Relaxed structures: BaTa2O6

Films of BaTa2O6 were cut with (010) or (110) faces. Each has the bulk's composition, and bare surfaces. Indices refer to the conventional cell of the ordered crystal (C2/m). The in-plane lattice was held at the bulk's, and all atoms relaxed.

BaTa2O6 (C2/m), relaxed in r2SCAN+D3(BJ)-ATM:
{"group": "C2/m", "cell": {"a": 9.884, "b": 3.895, "c": 7.844, "beta": 112.09}, "sites": [["Ba", "2a", 0, 0, 0], ["O", "4i", 0.0051, 0, 0.6636], ["O", "4i", 0.191, 0.5, 0.1559], ["O", "4i", 0.1969, 0.5, 0.5609], ["Ta", "4i", 0.1729, 0, 0.6106]]}

The (010) surface of BaTa2O6 (C2/m), 7.8 Å film, relaxed in HSE06:
36
Lattice="7.8825 -0.0003 0 -3.9102 9.1953 0 0 0 18.8444" pbc="T T F"
O 0.773 1.77 6.232
O 3.2 7.425 6.232
O 0.758 4.514 6.312
O 3.215 4.681 6.312
O 3.667 2.03 6.526
O 0.305 7.165 6.526
Ba -1.955 4.598 6.6
Ta 1.964 3.029 6.673
Ta 2.008 6.166 6.673
Ba 0 0 8.015
O 5.211 0.056 8.307
Ta 4.183 1.597 8.319
Ta -0.211 7.598 8.319
O -1.239 9.139 8.307
O 2.231 2.836 8.538
O 5.471 2.891 8.466
O -1.499 6.304 8.466
O 1.741 6.359 8.538
O 3.696 1.761 10.306
O 0.276 7.434 10.306
O 0.456 1.707 10.378
O 3.516 7.488 10.378
Ta 1.744 3.001 10.525
O 0.717 4.542 10.538
O 3.256 4.653 10.538
Ta 2.228 6.194 10.525
Ba -1.955 4.598 10.83
Ba 0 0 12.244
Ta 3.963 1.569 12.172
Ta 0.009 7.626 12.172
O 2.26 2.568 12.318
O 1.712 6.627 12.318
O 5.17 0.083 12.533
O -1.198 9.112 12.533
O 5.155 2.827 12.612
O -1.183 6.368 12.612

The (010) surface of BaTa2O6 (C2/m), 7.8 Å film, relaxed in PBEsol:
36
Lattice="7.8312 0.0001 0 -3.8843 9.1423 0 0 0 18.8444" pbc="T T F"
O 0.76 1.731 6.245
O 3.187 7.412 6.245
O 0.739 4.485 6.292
O 3.208 4.658 6.292
O 3.664 2.02 6.516
O 0.283 7.123 6.516
Ba -1.942 4.571 6.621
Ta 1.95 3.008 6.675
Ta 1.996 6.135 6.675
Ba 0 0 8.037
O 5.189 0.042 8.307
Ta 4.16 1.591 8.317
Ta -0.213 7.552 8.317
O -1.242 9.1 8.307
O 2.221 2.826 8.541
O 5.455 2.892 8.483
O -1.508 6.25 8.483
O 1.726 6.316 8.541
O 3.668 1.745 10.303
O 0.279 7.398 10.303
O 0.434 1.679 10.361
O 3.513 7.463 10.361
Ta 1.729 2.98 10.527
O 0.7 4.529 10.537
O 3.247 4.613 10.537
Ta 2.218 6.162 10.527
Ba -1.942 4.571 10.807
Ba 0 0 12.224
Ta 3.939 1.564 12.17
Ta 0.008 7.579 12.17
O 2.225 2.552 12.329
O 1.722 6.591 12.329
O 5.15 0.087 12.552
O 5.129 2.841 12.599
O -1.182 6.302 12.599
O -1.204 9.056 12.552

The (010) surface of BaTa2O6 (C2/m), 7.8 Å film, relaxed in r2SCAN:
36
Lattice="7.8722 0.0604 0 -3.8343 9.1562 0 0 0 18.8444" pbc="T T F"
O 0.759 1.786 6.244
O 3.279 7.431 6.244
O 0.787 4.535 6.297
O 3.251 4.681 6.297
O 3.676 2.033 6.517
O 0.362 7.183 6.517
Ba -1.917 4.578 6.58
Ta 1.972 3.038 6.671
Ta 2.066 6.179 6.671
Ba 0 0 8.042
O 5.211 0.074 8.313
Ta 4.199 1.626 8.318
Ta -0.161 7.59 8.318
O -1.174 9.142 8.313
O 2.245 2.862 8.539
O 5.499 2.918 8.46
O -1.461 6.298 8.46
O 1.793 6.354 8.539
O 3.71 1.776 10.306
O 0.328 7.44 10.306
O 0.456 1.72 10.384
O 3.582 7.496 10.384
Ta 1.756 3.012 10.527
O 0.744 4.564 10.531
O 3.294 4.652 10.531
Ta 2.282 6.204 10.527
Ba -1.917 4.578 10.803
Ta 3.984 1.601 12.173
Ta 0.054 7.616 12.173
Ba 0 0 12.264
O 2.279 2.605 12.327
O 1.759 6.612 12.327
O 5.168 0.103 12.548
O -1.13 9.114 12.548
O 5.196 2.853 12.6
O -1.158 6.364 12.6

The (010) surface of BaTa2O6 (C2/m), 7.8 Å film, relaxed in r2SCAN+D3(BJ)-ATM:
36
Lattice="7.8434 0.0746 0 -3.8034 9.1233 0 0 0 18.8444" pbc="T T F"
O 0.751 1.781 6.244
O 3.289 7.417 6.244
O 0.789 4.529 6.292
O 3.251 4.669 6.292
O 3.673 2.027 6.518
O 0.367 7.171 6.518
Ba -1.902 4.562 6.581
Ta 1.968 3.029 6.668
Ta 2.072 6.169 6.668
Ba 0 0 8.051
O 5.196 0.075 8.323
Ta 4.19 1.63 8.321
Ta -0.15 7.568 8.321
O -1.156 9.123 8.323
O 2.241 2.859 8.536
O 5.494 2.918 8.464
O -1.454 6.28 8.464
O 1.798 6.339 8.536
O 3.7 1.777 10.309
O 0.34 7.421 10.309
O 0.448 1.719 10.381
O 3.592 7.479 10.381
Ta 1.752 3.006 10.523
O 0.746 4.562 10.522
O 3.294 4.636 10.522
Ta 2.288 6.191 10.523
Ba -1.902 4.562 10.793
Ta 3.974 1.607 12.176
Ta 0.066 7.59 12.176
Ba 0 0 12.264
O 2.269 2.61 12.327
O 1.771 6.588 12.327
O 5.153 0.107 12.552
O 5.191 2.856 12.6
O -1.151 6.342 12.6
O -1.113 9.09 12.552

The (110) surface of BaTa2O6 (C2/m), 14.3 Å film, relaxed in HSE06:
36
Lattice="5.3635 0.0028 0 -2.4937 7.3388 0 0 0 25.9994" pbc="T T F"
O -1.737 6.351 6.331
O 2.649 3.634 6.636
Ta -1.244 4.865 7.199
O -0.173 3.027 7.286
Ba 4.13 0.495 7.459
O 0.509 5.4 7.711
Ta 1.464 3.519 8.11
O 2.004 1.861 8.677
O 3.104 4.889 8.797
O 2.048 7.125 10.006
O 1.036 4.151 10.113
Ta 2.639 5.53 10.668
Ba 2.534 1.143 11.166
O 3.593 3.613 11.187
O -1.041 6.019 11.259
Ta -0.071 4.078 11.767
O 0.506 2.453 12.32
O 1.537 5.438 12.301
O 3.071 0.347 13.679
O -0.453 4.701 13.698
Ta 1.155 6.06 14.232
O 2.124 4.119 14.741
Ba 1.043 1.657 14.833
O 2.854 6.529 14.812
Ta -1.556 4.609 15.332
O 0.048 5.988 15.887
O -0.964 3.014 15.993
O 3.344 5.252 17.202
O 1.573 0.939 17.322
Ta -0.381 6.62 17.889
O 0.574 4.738 18.289
Ba -0.552 2.305 18.541
O 1.256 7.112 18.713
Ta 2.328 5.273 18.801
O -1.566 6.505 19.363
O 2.821 3.787 19.668

The (110) surface of BaTa2O6 (C2/m), 14.3 Å film, relaxed in PBEsol:
36
Lattice="5.3351 0 0 -2.4844 7.294 0 0 0 25.9994" pbc="T T F"
O -1.718 6.331 6.345
O 2.662 3.592 6.635
Ta -1.215 4.836 7.212
O -0.151 2.991 7.277
Ba 4.145 0.483 7.491
O 0.542 5.372 7.731
Ta 1.482 3.481 8.114
O 2.019 1.813 8.69
O 3.109 4.856 8.812
O 2.043 7.102 10.005
O 1.038 4.109 10.115
Ta 2.631 5.497 10.678
Ba 2.525 1.132 11.169
O 3.566 3.574 11.182
O -1.017 5.988 11.275
Ta -0.064 4.041 11.766
O 0.51 2.406 12.332
O 1.533 5.411 12.307
O 3.047 0.374 13.668
O -0.46 4.664 13.692
Ta 1.136 6.033 14.234
O 2.089 4.086 14.724
Ba 1.032 1.649 14.83
O 2.841 6.5 14.818
Ta -1.558 4.578 15.322
O 0.035 5.966 15.884
O -0.971 2.973 15.994
O 3.299 5.218 17.188
O 1.538 0.968 17.31
Ta -0.409 6.594 17.885
O 0.531 4.703 18.269
Ba -0.588 2.298 18.509
O 1.223 7.083 18.723
Ta 2.287 5.238 18.787
O -1.59 6.482 19.365
O 2.791 3.744 19.654

The (110) surface of BaTa2O6 (C2/m), 14.3 Å film, relaxed in r2SCAN:
36
Lattice="5.3327 -0.0259 0 -2.5187 7.3782 0 0 0 25.9994" pbc="T T F"
O -1.712 6.433 6.342
O 2.633 3.668 6.628
Ta -1.232 4.931 7.204
O -0.179 3.071 7.278
Ba 4.138 0.506 7.457
O 0.526 5.446 7.722
Ta 1.457 3.539 8.112
O 1.985 1.866 8.667
O 3.093 4.916 8.807
O 2.032 7.17 10.013
O 1.009 4.168 10.109
Ta 2.608 5.561 10.671
Ba 2.524 1.143 11.167
O 3.537 3.618 11.182
O -1.039 6.056 11.273
Ta -0.091 4.086 11.767
O 0.469 2.445 12.312
O 1.51 5.46 12.305
O 3.073 0.346 13.687
O -0.487 4.709 13.694
Ta 1.114 6.083 14.233
O 2.062 4.113 14.726
Ba 1.018 1.648 14.833
O 2.819 6.525 14.817
Ta 3.748 4.582 15.328
O 0.014 6.001 15.89
O -1.009 2.999 15.987
O 3.263 5.227 17.192
O 1.557 0.925 17.332
Ta -0.434 6.63 17.888
O 0.497 4.723 18.277
Ba -0.596 2.284 18.543
O 1.203 7.097 18.722
Ta 2.255 5.238 18.796
O -1.61 6.501 19.371
O 2.735 3.736 19.657

The (110) surface of BaTa2O6 (C2/m), 14.3 Å film, relaxed in r2SCAN+D3(BJ)-ATM:
36
Lattice="5.3119 -0.0343 0 -2.5205 7.3646 0 0 0 25.9994" pbc="T T F"
O -1.695 6.445 6.35
O 2.625 3.667 6.633
Ta -1.222 4.94 7.209
O -0.179 3.077 7.281
Ba 4.131 0.517 7.467
O 0.533 5.448 7.735
Ta 1.455 3.535 8.12
O 1.976 1.86 8.673
O 3.085 4.913 8.813
O 2.027 7.168 10.021
O 1 4.163 10.112
Ta 2.594 5.556 10.674
Ba 2.519 1.141 11.173
O 3.511 3.609 11.181
O -1.032 6.049 11.282
Ta -0.096 4.075 11.768
O 0.453 2.428 12.307
O 1.499 5.45 12.308
O 3.07 0.35 13.692
O -0.496 4.693 13.692
Ta 1.099 6.068 14.231
O 2.035 4.094 14.717
Ba 1.005 1.637 14.827
O 2.804 6.5 14.819
Ta 3.721 4.553 15.325
O 0.003 5.98 15.888
O 4.288 2.94 15.979
O 3.23 5.196 17.186
O 1.547 0.918 17.327
Ta -0.452 6.607 17.879
O 0.47 4.695 18.265
Ba -0.607 2.262 18.532
O 1.182 7.066 18.718
Ta 2.225 5.203 18.791
O -1.622 6.475 19.367
O 2.698 3.698 19.649
